Relaxed structures: SnPt2S3Se3

A uniaxial stress strained SnPt2S3Se3 along [11-20]. Positive strain is tensile. The atoms and the rest of the lattice relaxed, so that the only stress is the imposed one.

SnPt2S3Se3 (P3m1), -0.75% uniaxial strain along [11-20], relaxed in r2SCAN+D3(BJ) (VASP):
{"group": "Cm", "cell": {"a": 6.358, "b": 3.637, "c": 16.538, "beta": 90.27}, "sites": [["Pt", "2a", 0.0004, 0, 0.0111], ["Pt", "2a", 0.4996, 0.5, 0.3211], ["S", "2a", 0.1661, 0.5, 0.2507], ["S", "2a", 0.167, 0.5, 0.9387], ["S", "2a", 0.3331, 0, 0.3923], ["Se", "2a", 0.1662, 0.5, 0.5667], ["Se", "2a", 0.3337, 0, 0.0903], ["Se", "2a", 0.3338, 0, 0.7637], ["Sn", "2a", 0, 0, 0.6654]]}

SnPt2S3Se3 (P3m1), -0.75% uniaxial strain along [11-20], relaxed in rev-vdW-DF2 (VASP):
{"group": "Cm", "cell": {"a": 6.422, "b": 3.673, "c": 16.05, "beta": 90.3}, "sites": [["Pt", "2a", 0.0002, 0, 0.0129], ["Pt", "2a", 0.4999, 0.5, 0.3192], ["S", "2a", 0.1663, 0.5, 0.2466], ["S", "2a", 0.1667, 0.5, 0.9384], ["S", "2a", 0.3334, 0, 0.3925], ["Se", "2a", 0.1662, 0.5, 0.5619], ["Se", "2a", 0.3336, 0, 0.0947], ["Se", "2a", 0.3337, 0, 0.7683], ["Sn", "2a", 0, 0, 0.6654]]}

SnPt2S3Se3 (P3m1), +0.75% uniaxial strain along [11-20], relaxed in r2SCAN+D3(BJ) (VASP):
{"group": "Cm", "cell": {"a": 6.336, "b": 3.692, "c": 16.383, "beta": 90.24}, "sites": [["Pt", "2a", 0.0003, 0, 0.0119], ["Pt", "2a", 0.4998, 0.5, 0.3204], ["S", "2a", 0.1665, 0.5, 0.3916], ["S", "2a", 0.3331, 0, 0.25], ["S", "2a", 0.3336, 0, 0.9395], ["Se", "2a", 0.1668, 0.5, 0.0911], ["Se", "2a", 0.167, 0.5, 0.7642], ["Se", "2a", 0.3329, 0, 0.566], ["Sn", "2a", 0.5, 0.5, 0.6653]]}

SnPt2S3Se3 (P3m1), +0.75% uniaxial strain along [11-20], relaxed in rev-vdW-DF2 (VASP):
{"group": "Cm", "cell": {"a": 6.399, "b": 3.728, "c": 15.901, "beta": 90.3}, "sites": [["Pt", "2a", 0.0002, 0, 0.0133], ["Pt", "2a", 0.4999, 0.5, 0.3189], ["S", "2a", 0.1668, 0.5, 0.3923], ["S", "2a", 0.3329, 0, 0.2463], ["S", "2a", 0.3333, 0, 0.9387], ["Se", "2a", 0.1669, 0.5, 0.0951], ["Se", "2a", 0.1671, 0.5, 0.7688], ["Se", "2a", 0.3329, 0, 0.5613], ["Sn", "2a", 0, 0, 0.6653]]}

SnPt2S3Se3 (P3m1), +1.5% uniaxial strain along [11-20], relaxed in r2SCAN+D3(BJ) (VASP):
{"group": "Cm", "cell": {"a": 6.326, "b": 3.719, "c": 16.304, "beta": 90.55}, "sites": [["Pt", "2a", 0.0001, 0, 0.0128], ["Pt", "2a", 0.4998, 0.5, 0.3196], ["S", "2a", 0.1668, 0.5, 0.3908], ["S", "2a", 0.3327, 0, 0.2491], ["S", "2a", 0.3331, 0, 0.9403], ["Se", "2a", 0.1668, 0.5, 0.092], ["Se", "2a", 0.1679, 0.5, 0.7644], ["Se", "2a", 0.3324, 0, 0.5657], ["Sn", "2a", 0.0002, 0, 0.6653]]}

SnPt2S3Se3 (P3m1), +1.5% uniaxial strain along [11-20], relaxed in rev-vdW-DF2 (VASP):
{"group": "Cm", "cell": {"a": 6.387, "b": 3.756, "c": 15.827, "beta": 90.57}, "sites": [["Pt", "2a", 0.0003, 0, 0.0134], ["Pt", "2a", 0.4998, 0.5, 0.3188], ["S", "2a", 0.1669, 0.5, 0.3922], ["S", "2a", 0.3326, 0, 0.2463], ["S", "2a", 0.3333, 0, 0.9388], ["Se", "2a", 0.167, 0.5, 0.0952], ["Se", "2a", 0.1675, 0.5, 0.769], ["Se", "2a", 0.3325, 0, 0.561], ["Sn", "2a", 0, 0, 0.6653]]}

SnPt2S3Se3 (P3m1), +1.5% uniaxial strain along [11-20], other dimensions held, relaxed in r2SCAN+D3(BJ) (VASP):
{"group": "Cm", "cell": {"a": 6.347, "b": 3.719, "c": 16.462, "beta": 90.0}, "sites": [["Pt", "2a", 0.0025, 0, 0.0123], ["Pt", "2a", 0.498, 0.5, 0.3201], ["S", "2a", 0.1637, 0.5, 0.3905], ["S", "2a", 0.3324, 0, 0.2504], ["S", "2a", 0.3368, 0, 0.9406], ["Se", "2a", 0.1658, 0.5, 0.7634], ["Se", "2a", 0.1676, 0.5, 0.0906], ["Se", "2a", 0.3336, 0, 0.5668], ["Sn", "2a", 0.4997, 0.5, 0.6653]]}

SnPt2S3Se3 (P3m1), +1.5% uniaxial strain along [11-20], other dimensions held, relaxed in rev-vdW-DF2 (VASP):
{"group": "Cm", "cell": {"a": 6.41, "b": 3.756, "c": 15.974, "beta": 90.0}, "sites": [["Pt", "2a", 0.0021, 0, 0.0137], ["Pt", "2a", 0.4983, 0.5, 0.3186], ["S", "2a", 0.164, 0.5, 0.3912], ["S", "2a", 0.3326, 0, 0.2468], ["S", "2a", 0.3364, 0, 0.9399], ["Se", "2a", 0.1659, 0.5, 0.768], ["Se", "2a", 0.1673, 0.5, 0.0946], ["Se", "2a", 0.3336, 0, 0.562], ["Sn", "2a", 0.4998, 0.5, 0.6652]]}
